Crystal record: Mg3HgS4 (Pmm2)

This crystal was modelled from Cd3HgTe4 (Pmm2; itself made from CdTe by substitution) by replacing Te by S, then replacing Cd by Mg.

Method
The geometry is from HSE06 (VASP, 500 eV cutoff) under symmetry constraints. Single-point runs followed with M11-L (VASP). Values from r2SCAN (VASP) and the machine-learned potential PET-OMat-S follow a separate relaxation.

Computing times, on virtual CPUs of a shared Intel Xeon server
Method | k-points | One run
HSE06 (VASP) | 3×2×2 | 6.7 min on 1 CPU
r2SCAN (VASP) | 10×5×7 | 3.7 min on 4 CPUs
M11-L (VASP) | 10×5×7 | 14 min on 2 CPUs
PET-OMat-S | n/a | under 1 s on 1 CPU
One run is the wall time to compute the 8-atom cell from scratch, at fixed geometry with those k-points, plus any analysis of its bands, orbitals and charges, which differs between methods. Semilocal runs correct the energies, forces and stresses of HSE06 (VASP) for a coarse k-mesh, and a single run's time leaves them out.

Spin-orbit coupling is left out of the properties listed below, though the crystal holds Hg. The formation energy's elemental references include the S8 molecule. M11-L is a meta-GGA of the Minnesota family, with one local exchange at short range and another at long range. M11-L typically makes a semiconductor's gap 0.6 eV too narrow. The HSE06 k-mesh is coarse, which can put its gap about 0.1 eV off.

Structure
data_Mg3HgS4
_symmetry_space_group_name_H-M 'Pmm2'
_symmetry_Int_Tables_number 25
_cell_length_a 4.059
_cell_length_b 8.092
_cell_length_c 5.699
_cell_angle_alpha 90
_cell_angle_beta 90
_cell_angle_gamma 90
loop_
_atom_site_label
_atom_site_fract_x
_atom_site_fract_y
_atom_site_fract_z
Mg1 0 0 0.9961
Mg2 0.5 0.2454 0.4997
S1 0.5 0 0.7536
S2 0 0.2395 0.2584
S3 0.5 0.5 0.7298
Hg1 0 0.5 0.0043

Mg has 4 S at 2.44 to 2.46 Å; Hg has 4 S at 2.56 Å.

Properties
Property | HSE06 | r2SCAN | PET-OMat-S | M11-L
Band gap (eV) | 2.86 | 2.26 | n/a | 2.21
Formation energy (eV/atom) | −1.212 | −1.286 | −1.093 | n/a
Volume per atom (Å³) | 23.40 | 23.38 | 23.99 | n/a
Bulk modulus (GPa) | n/a | n/a | 53 | n/a
Harmonic-mean electron mass (m_e) | n/a | 0.276 | n/a | 0.260

In HSE06 the gap is nearly direct; the valence edge is mainly S p; the conduction edge is mainly S s and Hg s.

Stability
At 0 K, PET-OMat-S finds no imaginary vibration in a supercell of 32 atoms.